Relaxed structures from a DFT study of a vacancy on O's site in MgO (Fm-3m)

They can include metastable forms, forms that only their symmetry keeps from distorting, and reference structures, such as a clean host or a free molecule. Many lattices were held, and may come from another functional.

A supercell with the defect (32 Mg and 31 O atoms, charge +2), relaxed in r2SCAN:
63
Lattice="0 8.3859 0 -8.3859 0 0 0 0 8.3859" pbc="T T T"
O -6.29 0.049 0.049
Mg -4.193 0.001 0
O -2.097 0.013 0.012
Mg -0.001 0.001 0
O -8.338 2.097 0.049
O -4.242 2.097 0.049
O -6.29 4.145 0.049
Mg -4.193 4.194 0
O -2.097 4.181 0.012
Mg -0.001 4.194 0
O -8.374 6.29 0.012
O -4.206 6.29 0.012
O -8.338 0.049 2.097
O -4.242 0.049 2.097
Mg -4.024 2.098 2.098
O -2.096 2.097 2.097
Mg -0.169 2.098 2.098
O -8.338 4.145 2.097
O -4.242 4.145 2.097
Mg -2.097 4.214 2.097
Mg -6.289 4.363 2.098
O -6.29 6.29 2.097
Mg -4.173 6.291 2.096
O -2.097 6.29 2.096
Mg -0.021 6.29 2.096
Mg -6.29 8.218 2.098
Mg -2.097 8.366 2.096
O -6.29 0.049 4.145
O -8.338 2.097 4.145
O -4.242 2.097 4.145
O -6.29 4.145 4.145
Mg -4.193 0.001 4.194
O -2.097 0.013 4.18
Mg -0.001 0.001 4.194
Mg -2.097 2.097 4.213
Mg -4.193 4.194 4.194
O -2.097 4.181 4.18
Mg -0.001 4.194 4.194
O -8.374 6.29 4.18
Mg -6.29 6.29 4.213
O -4.206 6.29 4.18
Mg -2.097 6.29 4.203
Mg -6.29 2.098 4.363
O -8.374 0.013 6.29
O -4.206 0.013 6.29
O -6.29 2.097 6.291
Mg -4.173 2.097 6.29
O -2.097 2.097 6.29
Mg -0.021 2.097 6.29
O -8.374 4.181 6.29
Mg -6.29 4.214 6.291
O -4.206 4.181 6.29
Mg -2.097 4.204 6.29
O -6.29 6.29 6.29
Mg -4.184 6.29 6.289
O -2.097 6.29 6.289
Mg -0.011 6.29 6.29
Mg -6.29 8.366 6.29
Mg -2.097 8.376 6.289
Mg -6.289 2.097 8.218
Mg -2.097 2.097 8.365
Mg -6.29 6.29 8.365
Mg -2.097 6.29 8.376

A supercell with the defect (108 Mg and 107 O atoms, charge +2), relaxed in r2SCAN:
215
Lattice="0 12.5789 0 -12.5789 0 0 0 0 12.5789" pbc="T T T"
O -6.301 0.01 0.01
O -2.085 0.01 0.01
O -6.301 4.183 0.01
O -2.085 4.183 0.01
O -12.569 6.278 0.01
O -8.396 6.278 0.01
O -4.193 6.286 0.003
O -6.293 8.386 0.003
O -2.093 8.386 0.003
O -12.569 10.494 0.01
O -8.396 10.494 0.01
O -4.193 10.486 0.003
O -10.483 0.052 0.052
O -12.527 2.097 0.052
O -8.438 2.097 0.053
O -10.483 4.141 0.052
O -12.527 0.053 2.096
O -8.438 0.052 2.097
Mg -8.192 2.097 2.097
O -6.246 2.097 2.097
Mg -4.193 2.097 2.097
O -2.14 2.097 2.097
Mg -0.194 2.097 2.097
O -12.527 4.141 2.097
O -8.438 4.141 2.097
Mg -6.261 4.211 2.097
O -4.193 4.197 2.097
Mg -2.125 4.211 2.097
Mg -10.483 4.387 2.096
O -10.483 6.333 2.097
Mg -8.368 6.318 2.097
O -6.298 6.281 2.097
Mg -4.193 6.296 2.097
O -2.088 6.281 2.097
Mg -0.018 6.318 2.097
Mg -10.482 8.386 2.097
O -8.382 8.386 2.097
Mg -6.283 8.386 2.097
O -4.193 8.386 2.097
Mg -2.103 8.386 2.097
O -0.004 8.386 2.097
O -10.483 10.439 2.097
Mg -8.368 10.454 2.096
O -6.298 10.491 2.097
Mg -4.193 10.476 2.096
O -2.088 10.492 2.097
Mg -0.018 10.454 2.096
Mg -10.482 12.385 2.097
Mg -6.261 12.561 2.096
O -4.193 12.575 2.096
Mg -2.125 12.561 2.096
O -10.483 0.052 4.141
O -12.527 2.097 4.141
O -8.438 2.097 4.141
O -10.483 4.141 4.141
Mg -8.385 -0.001 4.194
O -6.301 0.01 4.183
O -2.085 0.011 4.183
Mg -0.002 -0.001 4.195
Mg -6.261 2.097 4.211
O -4.193 2.097 4.197
Mg -2.125 2.097 4.211
Mg -8.385 4.195 4.195
O -6.301 4.183 4.183
Mg -4.193 4.198 4.198
O -2.085 4.183 4.183
Mg -0.002 4.195 4.195
O -12.569 6.278 4.183
Mg -10.483 6.318 4.211
O -8.396 6.278 4.183
Mg -6.287 6.292 4.198
O -4.193 6.286 4.19
Mg -2.099 6.292 4.198
O -10.483 8.386 4.197
Mg -8.381 8.386 4.198
O -6.293 8.386 4.19
Mg -4.193 8.386 4.197
O -2.093 8.386 4.19
Mg -0.005 8.386 4.198
O -12.569 10.494 4.183
Mg -10.483 10.453 4.211
O -8.396 10.494 4.183
Mg -6.287 10.481 4.198
O -4.193 10.486 4.19
Mg -2.099 10.481 4.198
Mg -4.193 12.575 4.197
Mg -10.483 2.097 4.387
O -12.569 0.011 6.279
O -8.396 0.01 6.278
O -4.193 0.003 6.286
O -10.483 2.097 6.333
Mg -8.368 2.097 6.318
O -6.299 2.097 6.281
Mg -4.193 2.097 6.296
O -2.088 2.097 6.281
Mg -0.018 2.097 6.319
O -12.569 4.183 6.278
Mg -10.483 4.211 6.318
O -8.396 4.183 6.278
Mg -6.287 4.198 6.292
O -4.193 4.19 6.286
Mg -2.099 4.198 6.292
O -10.483 6.281 6.281
Mg -8.381 6.292 6.292
O -6.294 6.286 6.285
Mg -4.193 6.292 6.292
O -2.093 6.286 6.286
Mg -0.005 6.292 6.292
O -12.576 8.386 6.286
Mg -10.483 8.386 6.296
O -8.389 8.386 6.286
Mg -6.288 8.386 6.292
O -4.193 8.386 6.288
Mg -2.099 8.386 6.292
O -10.483 10.491 6.281
Mg -8.381 10.481 6.292
O -6.294 10.487 6.285
Mg -4.193 10.481 6.292
O -2.093 10.487 6.285
Mg -0.005 10.48 6.292
Mg -10.483 12.561 6.319
Mg -6.288 12.574 6.291
Mg -2.099 12.574 6.292
O -6.293 0.003 8.386
O -2.093 0.003 8.386
Mg -10.482 2.097 8.386
O -8.382 2.097 8.386
Mg -6.283 2.097 8.386
O -4.193 2.097 8.386
Mg -2.103 2.097 8.386
O -0.004 2.097 8.386
O -10.483 4.197 8.386
Mg -8.381 4.198 8.386
O -6.293 4.19 8.386
Mg -4.193 4.197 8.386
O -2.093 4.19 8.386
Mg -0.005 4.198 8.386
O -12.576 6.286 8.386
Mg -10.482 6.296 8.386
O -8.389 6.286 8.386
Mg -6.288 6.292 8.386
O -4.193 6.288 8.386
Mg -2.099 6.292 8.386
O -10.483 8.386 8.386
Mg -8.382 8.386 8.386
O -6.291 8.386 8.386
Mg -4.193 8.386 8.386
O -2.095 8.386 8.386
Mg -0.004 8.386 8.386
O -12.576 10.486 8.386
Mg -10.483 10.476 8.386
O -8.389 10.486 8.386
Mg -6.288 10.481 8.386
O -4.193 10.484 8.386
Mg -2.099 10.481 8.386
O -10.483 12.575 8.386
Mg -8.382 12.575 8.386
Mg -4.193 12.575 8.386
Mg -0.005 12.575 8.386
O -10.483 2.097 10.439
O -12.569 0.01 10.494
O -8.396 0.01 10.494
O -4.193 0.003 10.486
Mg -8.368 2.097 10.454
O -6.299 2.097 10.491
Mg -4.193 2.097 10.476
O -2.088 2.097 10.491
Mg -0.018 2.097 10.454
O -12.569 4.183 10.494
Mg -10.483 4.211 10.453
O -8.396 4.183 10.494
Mg -6.287 4.198 10.48
O -4.193 4.19 10.486
Mg -2.099 4.198 10.48
O -10.483 6.281 10.491
Mg -8.381 6.292 10.48
O -6.294 6.286 10.487
Mg -4.193 6.292 10.48
O -2.093 6.286 10.487
Mg -0.005 6.292 10.48
O -12.576 8.386 10.486
Mg -10.483 8.386 10.476
O -8.389 8.386 10.486
Mg -6.288 8.386 10.48
O -4.193 8.386 10.484
Mg -2.099 8.386 10.48
O -10.483 10.491 10.491
Mg -8.381 10.48 10.48
O -6.294 10.487 10.487
Mg -4.193 10.481 10.48
O -2.093 10.487 10.487
Mg -0.005 10.48 10.48
Mg -10.483 12.561 10.454
Mg -6.288 12.574 10.48
Mg -2.099 12.574 10.48
Mg -10.483 2.097 12.385
Mg -6.261 2.097 12.561
O -4.193 2.097 12.575
Mg -2.125 2.097 12.561
Mg -8.385 4.195 12.578
Mg -4.193 4.198 12.574
Mg -0.002 4.195 12.577
Mg -10.483 6.319 12.561
Mg -6.287 6.292 12.574
Mg -2.099 6.292 12.574
O -10.483 8.386 12.575
Mg -8.381 8.386 12.574
Mg -4.193 8.386 12.575
Mg -0.005 8.386 12.574
Mg -10.483 10.454 12.561
Mg -6.287 10.48 12.574
Mg -2.099 10.48 12.574
Mg -8.385 12.578 12.577
Mg -4.193 12.574 12.574
Mg -0.002 12.578 12.577

A supercell with the defect (32 Mg and 31 O atoms, charge +2), relaxed in HSE06 with r2SCAN's correction to the forces for the k-mesh:
63
Lattice="0 8.3936 0 -8.3936 0 0 0 0 8.3936" pbc="T T T"
Mg -4.198 0.001 0.001
O -2.099 0.014 0.013
Mg 0 0.001 0.001
Mg -4.198 4.197 0.001
O -2.099 4.184 0.013
Mg 0 4.197 0.001
O -8.381 6.296 0.013
O -4.21 6.296 0.013
O -6.296 0.051 0.051
O -8.343 2.099 0.051
O -4.248 2.099 0.051
O -6.296 4.147 0.052
O -8.344 0.051 2.099
O -4.248 0.051 2.099
Mg -4.025 2.099 2.1
O -2.098 2.099 2.099
Mg -0.172 2.099 2.1
O -8.344 4.147 2.099
O -4.248 4.147 2.099
Mg -2.099 4.218 2.098
Mg -6.295 4.37 2.1
O -6.296 6.296 2.099
Mg -4.177 6.296 2.098
O -2.099 6.296 2.098
Mg -0.022 6.296 2.098
Mg -6.295 8.223 2.1
Mg -2.099 8.373 2.098
O -6.296 0.052 4.146
O -8.343 2.099 4.146
O -4.248 2.099 4.146
O -6.296 4.147 4.146
Mg -4.197 0.001 4.197
O -2.099 0.013 4.184
Mg 0 0.001 4.197
Mg -2.099 2.099 4.218
Mg -4.197 4.197 4.197
O -2.099 4.185 4.184
Mg 0 4.197 4.197
O -8.381 6.296 4.184
Mg -6.296 6.296 4.218
O -4.21 6.296 4.184
Mg -2.099 6.296 4.207
Mg -6.295 2.099 4.369
O -8.381 0.013 6.295
O -4.21 0.014 6.295
O -6.296 2.099 6.296
Mg -4.177 2.099 6.296
O -2.099 2.099 6.295
Mg -0.022 2.099 6.296
O -8.381 4.184 6.295
Mg -6.296 4.218 6.296
O -4.211 4.184 6.296
Mg -2.099 4.208 6.295
O -6.296 6.296 6.295
Mg -4.187 6.296 6.295
O -2.099 6.296 6.295
Mg -0.011 6.296 6.295
Mg -6.296 8.373 6.296
Mg -2.099 8.384 6.295
Mg -6.295 2.099 8.223
Mg -2.099 2.099 8.372
Mg -6.296 6.296 8.372
Mg -2.099 6.296 8.383

A supercell with the defect (32 Mg and 31 O atoms, charge +2), relaxed in PBEsol with r2SCAN's correction to the forces for the k-mesh:
63
Lattice="0 8.4158 0 -8.4158 0 0 0 0 8.4158" pbc="T T T"
O -6.312 0.05 0.05
Mg -4.208 0 0
O -2.104 0.013 0.012
Mg -0.001 0 0
O -8.367 2.105 0.05
O -4.257 2.105 0.05
O -6.312 4.16 0.05
Mg -4.208 4.209 0
O -2.104 4.196 0.012
Mg -0.001 4.209 0
O -8.404 6.313 0.012
O -4.221 6.313 0.012
O -8.367 0.049 2.105
O -4.257 0.05 2.104
Mg -4.044 2.105 2.105
O -2.104 2.105 2.104
Mg -0.164 2.105 2.105
O -8.367 4.16 2.104
O -4.257 4.16 2.104
Mg -2.104 4.228 2.104
Mg -6.312 4.373 2.105
O -6.312 6.313 2.104
Mg -4.189 6.313 2.104
O -2.105 6.312 2.104
Mg -0.02 6.313 2.104
Mg -6.312 8.252 2.105
Mg -2.104 8.397 2.104
O -6.312 0.05 4.159
Mg -4.208 0 4.209
O -2.104 0.013 4.196
Mg -0.001 0 4.209
O -8.367 2.105 4.159
O -4.257 2.105 4.159
Mg -2.104 2.104 4.227
O -6.312 4.159 4.159
Mg -4.208 4.209 4.209
O -2.104 4.196 4.195
Mg -0.001 4.209 4.209
O -8.404 6.313 4.196
Mg -6.313 6.313 4.227
O -4.221 6.313 4.195
Mg -2.105 6.313 4.217
Mg -6.312 2.105 4.373
O -8.404 0.013 6.312
O -4.221 0.013 6.312
O -6.312 2.105 6.313
Mg -4.189 2.105 6.313
O -2.105 2.104 6.312
Mg -0.02 2.105 6.313
O -8.404 4.196 6.312
Mg -6.313 4.228 6.313
O -4.221 4.196 6.312
Mg -2.104 4.218 6.312
O -6.313 6.312 6.312
Mg -4.199 6.313 6.312
O -2.105 6.312 6.312
Mg -0.011 6.313 6.312
Mg -6.313 8.397 6.313
Mg -2.105 8.406 6.312
Mg -6.312 2.105 8.253
Mg -2.104 2.105 8.396
Mg -6.312 6.313 8.396
Mg -2.104 6.313 8.406
